Relaxed structures: Ni2AlBi

In Ni2AlBi, a fraction x of the Bi atoms was replaced by Sb. Every composition used one cell of 16 atoms with 4 of these sites, and the atoms and the lattice relaxed.

Ni4Al2BiSb (Pm), relaxed in LDA (VASP):
{"group": "Pm", "cell": {"a": 5.183, "b": 3.862, "c": 5.768, "beta": 90.39}, "sites": [["Al", "1a", 0.1277, 0, 0.5736], ["Al", "1b", 0.6406, 0.5, 0.4312], ["Bi", "1a", 0.3749, 0, 0.0804], ["Ni", "1a", 0.6605, 0, 0.6941], ["Ni", "1a", 0.8398, 0, 0.2507], ["Ni", "1b", 0.1423, 0.5, 0.3139], ["Ni", "1b", 0.3339, 0.5, 0.7369], ["Sb", "1b", 0.8803, 0.5, 0.9191]]}

Ni2AlSb (Pmn21), relaxed in LDA (VASP):
{"group": "Pmn2_1", "cell": {"a": 3.797, "b": 5.545, "c": 5.327}, "sites": [["Al", "2a", 0, 0.4326, 0.8762], ["Ni", "2a", 0, 0.2903, 0.3357], ["Ni", "2a", 0, 0.7525, 0.1733], ["Sb", "2a", 0, 0.9211, 0.6148]]}
